Relaxed structures: Nb2WTiO8

In Nb2WTiO8, every Ti atom was replaced by V, Mo or Hf. Each began in the structure of Nb2WTiO8, and the atoms and the lattice relaxed within its symmetry.

Nb2WTiO8 (Cmmm), relaxed in PBEsol (our DFT code):
{"group": "Cmmm", "cell": {"a": 6.817, "b": 6.865, "c": 5.748}, "sites": [["Nb", "4l", 0, 0.5, 0.2418], ["O", "4i", 0, 0.2845, 0], ["O", "4j", 0, 0.2847, 0.5], ["O", "8o", 0.2047, 0, 0.2593], ["Ti", "2a", 0, 0, 0], ["W", "2d", 0, 0, 0.5]]}

Nb2WTiO8 (Cmmm), relaxed in optB86b-vdW (VASP):
{"group": "Cmmm", "cell": {"a": 6.822, "b": 6.891, "c": 5.813}, "sites": [["Nb", "4l", 0, 0.5, 0.2339], ["O", "4i", 0, 0.2804, 0], ["O", "4j", 0, 0.2849, 0.5], ["O", "8o", 0.2061, 0, 0.2599], ["Ti", "2a", 0, 0, 0], ["W", "2d", 0, 0, 0.5]]}

Nb2WTiO8 (Cmmm), relaxed in r2SCAN+D3(BJ) (our DFT code):
{"group": "Cmmm", "cell": {"a": 6.767, "b": 6.867, "c": 5.809}, "sites": [["Nb", "4l", 0, 0.5, 0.2269], ["O", "4i", 0, 0.2766, 0], ["O", "4j", 0, 0.2814, 0.5], ["O", "8o", 0.2064, 0, 0.2606], ["Ti", "2a", 0, 0, 0], ["W", "2d", 0, 0, 0.5]]}

Nb2WTiO8 (Cmmm), relaxed in HSE06 (our DFT code):
{"group": "Cmmm", "cell": {"a": 6.788, "b": 6.85, "c": 5.785}, "sites": [["Nb", "4l", 0, 0.5, 0.2266], ["O", "4i", 0, 0.2776, 0], ["O", "4j", 0, 0.2794, 0.5], ["O", "8o", 0.2107, 0, 0.2576], ["Ti", "2a", 0, 0, 0], ["W", "2d", 0, 0, 0.5]]}

Nb2WTiO8 (Cmmm), relaxed in WC (SIESTA):
{"group": "Cmmm", "cell": {"a": 6.825, "b": 6.87, "c": 5.778}, "sites": [["Nb", "4l", 0, 0.5, 0.2423], ["O", "4i", 0, 0.2848, 0], ["O", "4j", 0, 0.2859, 0.5], ["O", "8o", 0.2042, 0, 0.2582], ["Ti", "2a", 0, 0, 0], ["W", "2d", 0, 0, 0.5]]}

Nb2WVO8 (Cmmm), spin-polarized, not the ground state, relaxed in PBEsol (our DFT code) (doubtful):
{"group": "Cmmm", "cell": {"a": 6.793, "b": 6.834, "c": 5.729}, "sites": [["Nb", "4l", 0, 0.5, 0.2388], ["O", "4i", 0, 0.2836, 0], ["O", "4j", 0, 0.2844, 0.5], ["O", "8o", 0.2039, 0, 0.2583], ["V", "2a", 0, 0, 0], ["W", "2d", 0, 0, 0.5]]}

Nb2WVO8 (Cmmm), spin-polarized, not the ground state, relaxed in r2SCAN+D3(BJ) (our DFT code):
{"group": "Cmmm", "cell": {"a": 6.728, "b": 6.799, "c": 5.884}, "sites": [["Nb", "4l", 0, 0.5, 0.2331], ["O", "4i", 0, 0.2859, 0], ["O", "4j", 0, 0.2859, 0.5], ["O", "8o", 0.2036, 0, 0.2634], ["V", "2a", 0, 0, 0], ["W", "2d", 0, 0, 0.5]]}

Nb2WVO8 (Cmmm), spin-polarized, not the ground state, relaxed in HSE06 (our DFT code) (doubtful):
{"group": "Cmmm", "cell": {"a": 6.668, "b": 6.802, "c": 5.94}, "sites": [["Nb", "4l", 0, 0.5, 0.2232], ["O", "4i", 0, 0.2811, 0], ["O", "4j", 0, 0.2808, 0.5], ["O", "8o", 0.2054, 0, 0.2567], ["V", "2a", 0, 0, 0], ["W", "2d", 0, 0, 0.5]]}

Nb2WMoO8 (Cmmm), spin-polarized, relaxed in PBEsol (our DFT code) (doubtful):
{"group": "Cmmm", "cell": {"a": 6.962, "b": 6.995, "c": 5.564}, "sites": [["Mo", "2a", 0, 0, 0], ["Nb", "4l", 0, 0.5, 0.2476], ["O", "4g", 0.2167, 0.5, 0], ["O", "4h", 0.2203, 0.5, 0.5], ["O", "8n", 0, 0.211, 0.2558], ["W", "2d", 0, 0, 0.5]]}

Nb2WMoO8 (Cmmm), spin-polarized, relaxed in r2SCAN+D3(BJ) (our DFT code):
{"group": "Cmmm", "cell": {"a": 6.91, "b": 6.932, "c": 5.76}, "sites": [["Mo", "2a", 0, 0, 0], ["Nb", "4l", 0, 0.5, 0.2452], ["O", "4i", 0, 0.2924, 0], ["O", "4j", 0, 0.2817, 0.5], ["O", "8o", 0.2111, 0, 0.2638], ["W", "2d", 0, 0, 0.5]]}

Nb2WHfO8 (Cmmm), relaxed in PBEsol (our DFT code):
{"group": "Cmmm", "cell": {"a": 6.916, "b": 6.952, "c": 5.857}, "sites": [["Hf", "2a", 0, 0, 0], ["Nb", "4l", 0, 0.5, 0.2542], ["O", "4i", 0, 0.296, 0], ["O", "4j", 0, 0.2819, 0.5], ["O", "8o", 0.2098, 0, 0.2682], ["W", "2d", 0, 0, 0.5]]}

Nb2WHfO8 (Cmmm), relaxed in optB86b-vdW (VASP):
{"group": "Cmmm", "cell": {"a": 6.932, "b": 6.969, "c": 5.907}, "sites": [["Hf", "2a", 0, 0, 0], ["Nb", "4l", 0, 0.5, 0.2536], ["O", "4i", 0, 0.2956, 0], ["O", "4j", 0, 0.2832, 0.5], ["O", "8o", 0.2094, 0, 0.2656], ["W", "2d", 0, 0, 0.5]]}

Nb2WHfO8 (Cmmm), relaxed in r2SCAN+D3(BJ) (our DFT code):
{"group": "Cmmm", "cell": {"a": 6.939, "b": 6.962, "c": 5.868}, "sites": [["Hf", "2a", 0, 0, 0], ["Nb", "4l", 0, 0.5, 0.2642], ["O", "4i", 0, 0.2989, 0], ["O", "4j", 0, 0.2741, 0.5], ["O", "8o", 0.2104, 0, 0.2671], ["W", "2d", 0, 0, 0.5]]}

Nb2WHfO8 (Cmmm), relaxed in HSE06 (our DFT code):
{"group": "Cmmm", "cell": {"a": 6.957, "b": 6.963, "c": 5.84}, "sites": [["Hf", "2a", 0, 0, 0], ["Nb", "4l", 0, 0.5, 0.2648], ["O", "4g", 0.199, 0.5, 0], ["O", "4h", 0.2272, 0.5, 0.5], ["O", "8n", 0, 0.2144, 0.2654], ["W", "2d", 0, 0, 0.5]]}

Nb2WHfO8 (Cmmm), relaxed in WC (SIESTA):
{"group": "Cmmm", "cell": {"a": 6.913, "b": 6.946, "c": 5.894}, "sites": [["Hf", "2a", 0, 0, 0], ["Nb", "4l", 0, 0.5, 0.2544], ["O", "4i", 0, 0.2961, 0], ["O", "4j", 0, 0.2834, 0.5], ["O", "8o", 0.2082, 0, 0.2662], ["W", "2d", 0, 0, 0.5]]}

Nb2WHfO8 (Cmmm), held on the lattice of Nb2WTiO8, relaxed in r2SCAN (our DFT code):
{"group": "Cmmm", "cell": {"a": 6.778, "b": 6.881, "c": 5.825}, "sites": [["Hf", "2a", 0, 0, 0], ["Nb", "4l", 0, 0.5, 0.2621], ["O", "4i", 0, 0.2974, 0], ["O", "4j", 0, 0.2759, 0.5], ["O", "8o", 0.21, 0, 0.2664], ["W", "2d", 0, 0, 0.5]]}

Nb2WHfO8 (Cmmm), held on the lattice of Nb2WTiO8, relaxed in PBEsol (our DFT code):
{"group": "Cmmm", "cell": {"a": 6.817, "b": 6.865, "c": 5.749}, "sites": [["Hf", "2a", 0, 0, 0], ["Nb", "4l", 0, 0.5, 0.2514], ["O", "4i", 0, 0.2935, 0], ["O", "4j", 0, 0.2819, 0.5], ["O", "8o", 0.2117, 0, 0.268], ["W", "2d", 0, 0, 0.5]]}

Nb2WHfO8 (Cmmm), held on the lattice of Nb2WTiO8, relaxed in r2SCAN+D3(BJ) (our DFT code):
{"group": "Cmmm", "cell": {"a": 6.766, "b": 6.867, "c": 5.809}, "sites": [["Hf", "2a", 0, 0, 0], ["Nb", "4l", 0, 0.5, 0.2614], ["O", "4i", 0, 0.2971, 0], ["O", "4j", 0, 0.2763, 0.5], ["O", "8o", 0.2102, 0, 0.2663], ["W", "2d", 0, 0, 0.5]]}

Nb2WHfO8 (Cmmm), held on the lattice of Nb2WTiO8, relaxed in HSE06 (our DFT code):
{"group": "Cmmm", "cell": {"a": 6.786, "b": 6.85, "c": 5.783}, "sites": [["Hf", "2a", 0, 0, 0], ["Nb", "4l", 0, 0.5, 0.264], ["O", "4i", 0, 0.2996, 0], ["O", "4j", 0, 0.2736, 0.5], ["O", "8o", 0.214, 0, 0.2649], ["W", "2d", 0, 0, 0.5]]}
